Relaxed structures: Ta2WAlC2

In Ta2WAlC2, one Ta atom in 16 (site 3 of 4) was replaced by Zr or Hf. All runs used one cell of 48 atoms, in which the atoms and the lattice relaxed.

Ta2WAlC2 (P3m1), relaxed in r2SCAN:
{"group": "P3m1", "cell": {"a": 3.075, "c": 18.985}, "sites": [["Al", "1a", 0, 0, 0.2522], ["Al", "1a", 0, 0, 0.7448], ["C", "1b", "1/3", "2/3", 0.0678], ["C", "1b", "1/3", "2/3", 0.4356], ["C", "1c", "2/3", "1/3", 0.5705], ["C", "1c", "2/3", "1/3", 0.9293], ["Ta", "1a", 0, 0, 0.9987], ["Ta", "1b", "1/3", "2/3", 0.8625], ["Ta", "1c", "2/3", "1/3", 0.1344], ["Ta", "1c", "2/3", "1/3", 0.3709], ["W", "1a", 0, 0, 0.5014], ["W", "1b", "1/3", "2/3", 0.6319]]}

Ta2WAlC2 (P3m1), relaxed in PBEsol:
{"group": "P3m1", "cell": {"a": 3.063, "c": 18.9}, "sites": [["Al", "1a", 0, 0, 0.2522], ["Al", "1a", 0, 0, 0.745], ["C", "1b", "1/3", "2/3", 0.5703], ["C", "1b", "1/3", "2/3", 0.9293], ["C", "1c", "2/3", "1/3", 0.068], ["C", "1c", "2/3", "1/3", 0.4355], ["Ta", "1a", 0, 0, 0.9988], ["Ta", "1b", "1/3", "2/3", 0.1342], ["Ta", "1b", "1/3", "2/3", 0.3711], ["Ta", "1c", "2/3", "1/3", 0.8628], ["W", "1a", 0, 0, 0.5013], ["W", "1c", "2/3", "1/3", 0.6316]]}

Zr substituting for Ta (site 3 of 4) in Ta2WAlC2 (P3m1), 1 in 16, relaxed in r2SCAN:
{"group": "P3m1", "cell": {"a": 6.167, "c": 19.009}, "sites": [["Al", "1c", "2/3", "1/3", 0.2546], ["Al", "1c", "2/3", "1/3", 0.7483], ["Al", "3d", 0.169, 0.3379, 0.2552], ["Al", "3d", 0.173, 0.3461, 0.7465], ["C", "1a", 0, 0, 0.0711], ["C", "1a", 0, 0, 0.4227], ["C", "1b", "1/3", "2/3", 0.5603], ["C", "1b", "1/3", "2/3", 0.9327], ["C", "3d", 0.0005, 0.5002, 0.0716], ["C", "3d", 0.0031, 0.5016, 0.4305], ["C", "3d", 0.3376, 0.1688, 0.934], ["C", "3d", 0.3391, 0.1696, 0.5655], ["Ta", "1a", 0, 0, 0.6328], ["Ta", "1b", "1/3", "2/3", 0.1375], ["Ta", "1c", "2/3", "1/3", 0.003], ["Ta", "3d", 0.1664, 0.3328, 0.0014], ["Ta", "3d", 0.3335, 0.1668, 0.1383], ["Ta", "3d", 0.5003, 0.0005, 0.6282], ["Ta", "3d", 0.5003, 0.0007, 0.8666], ["W", "1b", "1/3", "2/3", 0.3737], ["W", "1c", "2/3", "1/3", 0.4905], ["W", "3d", 0.151, 0.302, 0.4999], ["W", "3d", 0.3396, 0.1698, 0.3658], ["Zr", "1a", 0, 0, 0.8625]]}

Zr substituting for Ta (site 3 of 4) in Ta2WAlC2 (P3m1), 1 in 16, relaxed in PBEsol:
{"group": "P3m1", "cell": {"a": 6.14, "c": 18.931}, "sites": [["Al", "1c", "2/3", "1/3", 0.2544], ["Al", "1c", "2/3", "1/3", 0.7482], ["Al", "3d", 0.1683, 0.3367, 0.2551], ["Al", "3d", 0.1721, 0.3442, 0.7466], ["C", "1a", 0, 0, 0.0711], ["C", "1a", 0, 0, 0.4235], ["C", "1b", "1/3", "2/3", 0.56], ["C", "1b", "1/3", "2/3", 0.9324], ["C", "3d", 0.0005, 0.5003, 0.0716], ["C", "3d", 0.002, 0.501, 0.4307], ["C", "3d", 0.337, 0.1685, 0.5655], ["C", "3d", 0.3375, 0.1687, 0.9337], ["Ta", "1a", 0, 0, 0.6316], ["Ta", "1b", "1/3", "2/3", 0.1374], ["Ta", "1c", "2/3", "1/3", 0.0029], ["Ta", "3d", 0.1665, 0.333, 0.0014], ["Ta", "3d", 0.3334, 0.1667, 0.1379], ["Ta", "3d", 0.5001, 0.0002, 0.6279], ["Ta", "3d", 0.5003, 0.0006, 0.8668], ["W", "1b", "1/3", "2/3", 0.3728], ["W", "1c", "2/3", "1/3", 0.4938], ["W", "3d", 0.154, 0.3079, 0.4992], ["W", "3d", 0.3396, 0.1698, 0.3667], ["Zr", "1a", 0, 0, 0.863]]}

Hf substituting for Ta (site 3 of 4) in Ta2WAlC2 (P3m1), 1 in 16, relaxed in r2SCAN:
{"group": "P3m1", "cell": {"a": 6.162, "c": 19.0}, "sites": [["Al", "1c", "2/3", "1/3", 0.2545], ["Al", "1c", "2/3", "1/3", 0.7484], ["Al", "3d", 0.1689, 0.3378, 0.2551], ["Al", "3d", 0.1715, 0.3431, 0.747], ["C", "1a", 0, 0, 0.0709], ["C", "1a", 0, 0, 0.4228], ["C", "1b", "1/3", "2/3", 0.5605], ["C", "1b", "1/3", "2/3", 0.9325], ["C", "3d", 0.0001, 0.5001, 0.0713], ["C", "3d", 0.0032, 0.5016, 0.4307], ["C", "3d", 0.3357, 0.1678, 0.9334], ["C", "3d", 0.3394, 0.1697, 0.5657], ["Hf", "1a", 0, 0, 0.8637], ["Ta", "1a", 0, 0, 0.6328], ["Ta", "1b", "1/3", "2/3", 0.1374], ["Ta", "1c", "2/3", "1/3", 0.002], ["Ta", "3d", 0.1665, 0.3329, 0.0013], ["Ta", "3d", 0.3338, 0.1669, 0.1381], ["Ta", "3d", 0.5002, 0.0004, 0.6286], ["Ta", "3d", 0.5002, 0.0004, 0.8663], ["W", "1b", "1/3", "2/3", 0.3737], ["W", "1c", "2/3", "1/3", 0.4908], ["W", "3d", 0.151, 0.302, 0.5001], ["W", "3d", 0.3396, 0.1698, 0.3659]]}

Hf substituting for Ta (site 3 of 4) in Ta2WAlC2 (P3m1), 1 in 16, relaxed in PBEsol:
{"group": "P3m1", "cell": {"a": 6.136, "c": 18.923}, "sites": [["Al", "1c", "2/3", "1/3", 0.2544], ["Al", "1c", "2/3", "1/3", 0.7482], ["Al", "3d", 0.1682, 0.3363, 0.255], ["Al", "3d", 0.1706, 0.3412, 0.747], ["C", "1a", 0, 0, 0.071], ["C", "1a", 0, 0, 0.4237], ["C", "1b", "1/3", "2/3", 0.5603], ["C", "1b", "1/3", "2/3", 0.9323], ["C", "3d", 0.0002, 0.5001, 0.0714], ["C", "3d", 0.0022, 0.5011, 0.4308], ["C", "3d", 0.3357, 0.1679, 0.9332], ["C", "3d", 0.3375, 0.1687, 0.5657], ["Hf", "1a", 0, 0, 0.8641], ["Ta", "1a", 0, 0, 0.6316], ["Ta", "1b", "1/3", "2/3", 0.1373], ["Ta", "1c", "2/3", "1/3", 0.002], ["Ta", "3d", 0.1666, 0.3332, 0.0013], ["Ta", "3d", 0.3336, 0.1668, 0.1377], ["Ta", "3d", 0.5001, 0.0002, 0.6283], ["Ta", "3d", 0.5002, 0.0005, 0.8664], ["W", "1b", "1/3", "2/3", 0.3727], ["W", "1c", "2/3", "1/3", 0.494], ["W", "3d", 0.154, 0.3079, 0.4993], ["W", "3d", 0.3396, 0.1698, 0.3668]]}
